Crystal record: SbNbCl8 (C2/m)

SbNbCl8 was built from SbTaF8 (C2/m; itself made from PbF4 by substitution) by replacing Ta by Nb, then replacing F by Cl.

How was it computed?
GPAW relaxed the cell in PBE+D3(BJ), with GPAW's PBE PAW data sets, plane waves to 600 eV, Gaussian smearing of 0.1 eV, D3(BJ) dispersion.

Computing times, on virtual CPUs of a shared server
Method | k-points | One run
PBE+D3(BJ) (GPAW) | 6×6×3 | 3.3 min on 6 CPUs
r2SCAN (GPAW) | 6×6×3 | 26 min on 8 CPUs
One run is the wall time to compute the 10-atom cell from scratch, at fixed geometry with those k-points, plus any analysis of its bands, orbitals and charges, which differs between methods.

A machine-learned potential finds that this structure, once disturbed, distorts and gains at least 165 meV per atom. The density of states is a broadened average over interpolated bands, and can be 20% or more from the value at the Fermi level itself.

Where are the atoms?
The crystal is monoclinic (C2/m). Its primitive cell in POSCAR format:
SbNbCl8
1.0
5.6107 -2.5363 0.106
5.6107 2.5363 0.106
-4.9632 0 9.2466
Cl Sb Nb
8 1 1
Direct
0.2296 0.2296 0.615
0.997 0.997 0.7245
0.5 0.5 0
0.752 0.752 0.8695
0.248 0.248 0.1305
0.003 0.003 0.2755
0.5 0.5 0.5
0.7704 0.7704 0.385
0 0 0
0 0 0.5

What does the calculation predict?
Formation energy (eV/atom): PBE+D3(BJ) gives −1.018
Volume per atom (Å³): PBE+D3(BJ) gives 26.58
Density of states at E_F (states/eV per atom): PBE+D3(BJ) gives 0.28

It has no band gap in PBE+D3(BJ), and the states at the Fermi level are mainly Nb d and Cl p.